Relaxed structures: YAl3O6

In YAl3O6, every Y atom was replaced by Ti or Ga. Each began in the structure of YAl3O6, and the atoms and the lattice relaxed within its symmetry.

TiAl3O6 (R3), held on the lattice of YAl3O6, spin-polarized, relaxed in PBEsol (VASP):
{"group": "R3", "cell": {"a": 5.025, "c": 13.18}, "sites": [["Al", "3a", 0, 0, 0.1479], ["Al", "3a", 0, 0, 0.3537], ["Al", "3a", 0, 0, 0.8523], ["O", "9b", 0.0252, 0.6719, 0.4191], ["O", "9b", 0.0503, 0.3611, 0.9155], ["Ti", "3a", 0, 0, 0.6422]]}
